Relaxed structures: SiO2

One point defect at a time was put into SiO2: Si vacancy; Cu interstitial. The perfect cell has 27 atoms. Its lattice was held, and the atoms relaxed.

A neutral Cu interstitial in SiO2 (P3121), 27-atom cell, spin-polarized, relaxed in PBE (VASP):
28
Lattice="5.0293 0 5.5179 -2.5147 4.3555 5.5179 -2.5147 -4.3555 5.5179" pbc="T T T"
Si -1.198 2.023 3.724
O 0.196 1.698 4.501
O 0.191 -1.573 4.728
Si -1.187 -2.026 5.469
Si 1.337 2.155 5.569
O -1.906 -0.704 6.097
O 3.274 -0.805 6.21
O -0.847 -3.156 6.575
O 1.376 1.011 6.75
Si -2.774 -0.036 7.33
Si 2.452 -0.04 7.381
O -1.078 3.404 7.994
O -3.666 -1.076 8.204
O 1.565 -1.099 8.275
O -1.884 0.958 8.314
O 0.991 -3.74 8.435
O 3.493 0.685 8.383
Cu -0.564 -0.77 8.472
Si -1.291 2.258 9.108
Si 1.375 -2.409 9.271
O 0.116 1.826 9.81
O 2.847 -2.703 9.897
O 2.67 2.349 10.337
O 0.376 -2.142 10.551
Si 1.196 2.164 10.991
O -1.598 -0.768 11.728
O 1.198 0.958 12.082
Si -2.512 0.029 12.809
